Zr2TiSi3O12 (P2)

Zr2TiSi3O12 was built from TiSiO4 (P2; itself made from SiO2 by substitution) by replacing 66.7% of the Ti by Zr in an ordered pattern.

How was it computed?
The geometry is from PBE (GPAW, 800 eV cutoff) under symmetry constraints. Single-point runs followed with the hybrid PBEsol0 (VASP). Values from the machine-learned potential MACE-MPA-0+D3(BJ) follow a separate relaxation.

Computing times, on virtual CPUs of a shared server
Method | k-points | One run
PBE (GPAW) | 4×4×3 | 8.2 min on 8 CPUs
r2SCAN (VASP) | 4×4×3 | not given
PBEsol0 (VASP) | 2×3×2 | not given
MACE-MPA-0+D3(BJ) | n/a | 1 s on 1 CPU
One run is the wall time to compute the 18-atom cell from scratch, at fixed geometry with those k-points, plus any analysis of its bands, orbitals and charges, which differs between methods.

Where are the atoms?
The crystal is monoclinic (P2). Its primitive cell in extended XYZ format, in Å:
18
Lattice="5.6312 0 0.4289 0 5.7759 0 0.6736 0 9.1697" pbc="T T T"
O 0.725 5.645 7.198
O 4.538 0.92 5.016
O 3.01 4.842 6.139
O 4.218 1.841 8.066
O 2.256 3.908 8.553
O 0.957 3.087 6.355
O 5.347 3.087 3.243
O 4.048 3.908 1.046
O 2.087 1.841 1.533
O 3.295 4.842 3.46
O 1.767 0.92 4.583
O 5.58 5.645 2.401
Si 1.72 4.352 7.07
Si 4.585 4.352 2.529
Si 3.152 0.017 4.799
Zr 5.576 1.403 6.743
Zr 0.729 1.403 2.856
Ti 2.816 2.856 0.214

What does the calculation predict?
Method | Band gap (eV) | Formation energy (eV/atom) | Volume per atom (Å³) | Harmonic-mean electron mass (m_e)
PBE | 4.15 | −2.927 | 16.48 | 2.249
PBEsol0 | 6.61 | n/a | n/a | n/a
MACE-MPA-0+D3(BJ) | n/a | −3.082 | 15.77 | n/a

In PBE the gap is indirect; the valence edge is mainly O p; the conduction edge is mainly Ti d and Zr d.

What is known of its stability?
At 0 K, MACE-MPA-0+D3(BJ) finds almost no stiffness against one strain.